Sc8SnGe3Se4 (R-3m)

This crystal was derived from Sc2GeSe (R-3m) by replacing 25% of the Ge by Sn in an ordered pattern.

Method
We optimised the atoms and lattice with plane-wave PBEsol in VASP, keeping the symmetry. For comparison we relaxed it with the machine-learned potential PET-OMAD-S.

Computing times, on virtual CPUs of a shared AMD EPYC server
Method | k-points | One run
PBEsol (VASP) | 5×5×5 | 2.4 min on 4 CPUs
r2SCAN-L (VASP) | 5×5×5 | 7 min on 4 CPUs
PET-OMAD-S | n/a | under 1 s on 1 CPU
One run is the wall time to compute the 16-atom cell from scratch, at fixed geometry with those k-points, plus any analysis of its bands, orbitals and charges, which differs between methods.

The density of states is a broadened average over interpolated bands, and can be 20% or more from the value at the Fermi level itself.

Structure
Trigonal, R-3m (No. 166, hexagonal axes), with a = 7.692 Å, c = 19.311 Å
Sc 6c (0, 0, 0.2540), 18h (0.1717, 0.3434, 0.0828)
Sn 3a (0, 0, 0)
Ge 9e (0, 1/2, 0)
Se 9d (0, 1/2, 1/2), 3b (0, 0, 1/2)

Properties
Method | Formation energy (eV/atom) | Volume per atom (Å³) | Bulk modulus (GPa) | Density of states within 0.4 eV of E_F (states/eV per atom)
PBEsol | −1.244 | 20.61 | n/a | 0.32
PET-OMAD-S | −1.263 | 20.61 | 76 | n/a

It has no band gap in PBEsol, and the states at the Fermi level are mainly Sc d. PBEsol in the program GPAW has no result, as it didn't converge within the allowed steps.

Stability
At 0 K, PET-OMAD-S finds no imaginary vibration at the zone centre. Its PBEsol energy of mixing from Sc2GeSe and Sc2SnSe in the R-3m structure is +14 meV/atom.